Computed properties of La2MnAl8 (P4/mmm)

La2MnAl8 was modelled from La2FeAl8 (P4/mmm; itself made from Lu2FeGa8 by substitution) by replacing Fe by Mn.

Method
PBE: plane-wave DFT (VASP), gave the structure
MACE-MPA-0: machine-learned potential, relaxed for itself
r2SCAN+rVV10: meta-GGA DFT (VASP), at the PBE geometry

Computing times, on virtual CPUs of a shared server
Method | k-points | One run
PBE (VASP) | 8×8×3 | 3.2 min on 6 CPUs
r2SCAN+rVV10 (VASP) | 8×8×3 | 18 min on 8 CPUs
MACE-MPA-0 | n/a | under 1 s on 1 CPU
One run is the wall time to compute the 11-atom cell from scratch, at fixed geometry with those k-points, plus any analysis of its bands, orbitals and charges, which differs between methods.

The density of states is a broadened average over interpolated bands, and can be 20% or more from the value at the Fermi level itself. The formation energy's elemental references include antiferromagnetic fcc Mn. The spins were started parallel, and another order may lie lower.

Structure
The crystal is tetragonal (P4/mmm). Its primitive cell in extended XYZ format, in Å:
11
Lattice="4.391 0 0 0 4.391 0 0 0 11.6274" pbc="T T T"
Al 2.196 0 10.31
Al 0 2.196 10.31
Al 2.196 0 1.317
Al 0 2.196 1.317
Al 2.196 0 5.814
Al 0 2.196 5.814
Al 2.196 2.196 8.053
Al 2.196 2.196 3.575
Mn 0 0 0
La 0 0 8.085
La 0 0 3.542

Stability
At 0 K, MACE-MPA-0 finds a vibration that is very soft or unstable.

Properties
Property | PBE | MACE-MPA-0 | r2SCAN+rVV10
Formation energy (eV/atom) | −0.265 | −0.280 | n/a
Spin moment per atom (μB) | 0.14 | n/a | 0.22
Volume per atom (Å³) | 20.38 | 20.27 | n/a
Bulk modulus (GPa) | n/a | 72 | n/a
Density of states within 0.4 eV of E_F (states/eV per atom) | 0.55 | n/a | 0.45

It has no band gap in PBE. Local-orbital PBE in the program CP2K has no result, as it didn't converge within the allowed steps.